Computed properties of Hf2Cu2GeSiAs2 (P-4m2)

The starting structure is a calculated one from the Open Quantum Materials Database.

How was it computed?
Structure relaxed by r2SCAN in our DFT code. Relaxed separately: the hybrid HSE06 (our DFT code), PBEsol (our DFT code) and the machine-learned potential PET-OMat-S.

Computing times, on virtual CPUs of a shared AMD EPYC server
Method | k-points | One run
r2SCAN (our DFT code) | 11×11×4 | 1.9 min on 1 CPU
r2SCAN (GPAW) | 11×11×4 | not given
PBEsol (our DFT code) | 11×11×4 | 56 s on 1 CPU
mBEEF (VASP) | 11×11×4 | not given
r2SCAN+SOC (our DFT code) | 11×11×4 | 2 min on 2 CPUs
HISS (our DFT code) | 9×9×3 | 64 s on 6 CPUs
HSE06 (our DFT code) | 9×9×3 | 69 s on 6 CPUs
PET-OMat-S | n/a | under 1 s on 1 CPU
One run is the wall time to compute the 8-atom cell from scratch, at fixed geometry with those k-points, plus any analysis of its bands, orbitals and charges, which differs between methods.

HSE06 tends to make a metal's bands too wide and its moments too large, so a GGA is often nearer to measurement. The density of states is a broadened average over interpolated bands, and can be 20% or more from the value at the Fermi level itself.

Where are the atoms?
{"space_group": "P-4m2 (No. 115)", "abc_angstrom": [3.654, 3.654, 9.651], "angles": [90, 90, 90], "sites": [["Si", "1d", 0, 0, 0.5], ["Cu", "1a", 0, 0, 0], ["Cu", "1b", 0.5, 0.5, 0], ["Ge", "1c", 0.5, 0.5, 0.5], ["As", "2g", 0.5, 0, 0.1781], ["Hf", "2g", 0, 0.5, 0.2786]]}

What does the calculation predict?
Property | r2SCAN | HSE06 | PBEsol | PET-OMat-S
Formation energy (eV/atom) | −0.573 | −0.627 | −0.583 | −0.501
Volume per atom (Å³) | 16.10 | 16.18 | 15.71 | 16.30
Bulk modulus (GPa) | 132 | n/a | 138 | 121
Density of states at E_F (states/eV per atom) | 0.15 | 0.12 | 0.16 | n/a
Shear modulus (GPa) | 78 | n/a | 80 | 62
Debye temperature from elasticity (K) | 375 | n/a | 380 | 337
Highest phonon at Γ (cm⁻¹) | n/a | 307 | 297 | 281

It has no band gap in r2SCAN. It has none in HISS or HSE06 either.

What is known of its stability?
At 0 K, PBEsol finds no imaginary vibration at the zone centre.